Relaxed structures: Mg3CdTe4

In Mg3CdTe4, every Te atom was replaced by S or Se. Each began in the structure of Mg3CdTe4, and the atoms and the lattice relaxed within its symmetry.

Mg3CdS4 (P-43m), relaxed in PBE (VASP):
{"group": "P-43m", "cell": {"a": 5.749}, "sites": [["Cd", "1b", 0.5, 0.5, 0.5], ["Mg", "3d", 0, 0, 0.5], ["S", "4e", 0.2427, 0.2427, 0.2427]]}
